Computed properties of ZrTiBr2 (P3m1)

The starting structure is that of ZrBr (P-3m1), with half of the Zr replaced by Ti in one ordered arrangement.

Method
PBE+D3(BJ): plane-wave DFT (VASP), gave the structure

Computing times, on virtual CPUs of a shared server
Method | k-points | One run
PBE+D3(BJ) (VASP) | 13×13×4 | 82 s on 1 CPU
One run is the wall time to compute the 4-atom cell from scratch, at fixed geometry with those k-points, plus any analysis of its bands, orbitals and charges, which differs between methods.

The density of states is a broadened average over interpolated bands, and can be 20% or more from the value at the Fermi level itself. The formation energy's elemental references include the Br2 molecule. The Fermi velocity is from interpolated bands, which at times puts it 10 to 20% too low. The k-mesh alone can make changes of about 3% in the density of states, so its trend here is hardly resolved.

Structure
data_ZrTiBr2
_symmetry_space_group_name_H-M 'P3m1'
_symmetry_Int_Tables_number 156
_cell_length_a 3.337
_cell_length_b 3.337
_cell_length_c 9.303
_cell_angle_alpha 90
_cell_angle_beta 90
_cell_angle_gamma 120
loop_
_atom_site_label
_atom_site_fract_x
_atom_site_fract_y
_atom_site_fract_z
Ti1 0.3333 0.6667 0.6297
Br1 0.3333 0.6667 0.1697
Br2 0 0 0.8204
Zr1 0 0 0.3802

Properties
Property | PBE+D3(BJ)
Formation energy (eV/atom) | −0.988
Volume per atom (Å³) | 22.42
Density of states at E_F (states/eV per atom) | 0.60
Mean Fermi velocity (10⁵ m/s) | 1.8

It has no band gap in PBE+D3(BJ), and the states at the Fermi level are mainly Ti d and Zr d.